Crystal record: PdAuSb2 (P-3m1)

The starting structure is a calculated one, made by putting other elements into a structure from the Materials Project or the Crystallography Open Database and relaxing it with the learned potential PET-OMat.

We optimised the atoms and lattice with plane-wave r2SCAN in our DFT code, keeping the symmetry. For comparison we relaxed it with the hybrid HSE06 (our DFT code).

Computing times, on virtual CPUs of a shared AMD EPYC server
Method | k-points | One run
r2SCAN (our DFT code) | 9×9×6 | 35 s on 1 CPU
r2SCAN+SOC (our DFT code) | 9×9×6 | 77 s on 1 CPU
HSE06 (our DFT code) | 7×7×5 | 58 s on 2 CPUs
HISS (our DFT code) | 7×7×5 | 53 s on 2 CPUs
PBEsol+DMFT (w2dynamics) | 12×12×8 | not given
One run is the wall time to compute the 4-atom cell from scratch, at fixed geometry with those k-points, plus any analysis of its bands, orbitals and charges, which differs between methods. DMFT's k-points and times are for primitive cells, which can have fewer atoms, and one run covers its bands and all the iterations of its loop.

The plasma energy is the unscreened one, from the bands' slopes on the Fermi surface, which was sampled on a fine grid of its own, and not on the k-mesh. It is not the plasmon's energy, which is shifted by transitions between bands. Among metals that have been measured, Drude fits to optical data mostly come within 10% of such values for simple and noble metals. They are up to about 40% lower for transition metals and their compounds, and lower still for strongly correlated ones. The mean over directions is a root mean square. Spin-orbit coupling can matter with Au: in tests on metals with 5d elements, it lowered the plasma energy by 5% typically and 17% at most. The resistivity is only the part that phonons cause in a perfect, ordered crystal, by the Boltzmann equation with harmonic phonons and no thermal expansion. In tests, half of 74 compounds measured 1.1 to 2 times r2SCAN's value, or 1.2 to 2.1 times PBEsol's, in part from their defects. A quarter measured more, carbides often several times as much, and a few about a third less than was computed. Spin-orbit coupling is left out, and can matter with Au: in tests with Ta, W, Re, Ir and Pt, leaving it out put the resistivity 4 to 36% low. The mean over directions is the inverse of the mean conductivity, and is near a polycrystal's value. HSE06 tends to make a metal's bands too wide and its moments too large, so a GGA is often nearer to measurement.

Method | Formation energy (eV/atom) | Volume per atom (Å³) | Resistivity from phonons at 300 K (mean over directions), in μΩ cm | Drude plasma energy (mean over directions), in eV
r2SCAN | −0.230 | 22.24 | 18.1 | 6.33
HSE06 | −0.307 | 22.08 | n/a | n/a

It has no band gap in r2SCAN. It has none in HSE06 or HISS either. VdW-DF2 in the program VASP disagrees on the volume per atom, giving 25.68 Å³. Dynamical mean-field theory (PBEsol+DMFT in w2dynamics; U = 5.1 eV and J = 0.7 eV on Pd d; a static U of 2 eV on Sb p) describes the paramagnet at 600 K. Such results depend on U and J, and some true Mott insulators stay metals. The paramagnet is a Fermi liquid. It has a mass enhancement of 1.0 and no large unscreened d moment.

At 0 K, r2SCAN finds no imaginary vibration in a supercell of 128 atoms.

The crystal is trigonal (P-3m1). Its primitive cell in fractional coordinates:
a, b, c = 4.291, 4.291, 5.578 Å; α, β, γ = 90°, 90°, 120°
Pd 0 0 0
Sb 0.3333 0.6667 0.2212
Sb 0.6667 0.3333 0.7788
Au 0 0 0.5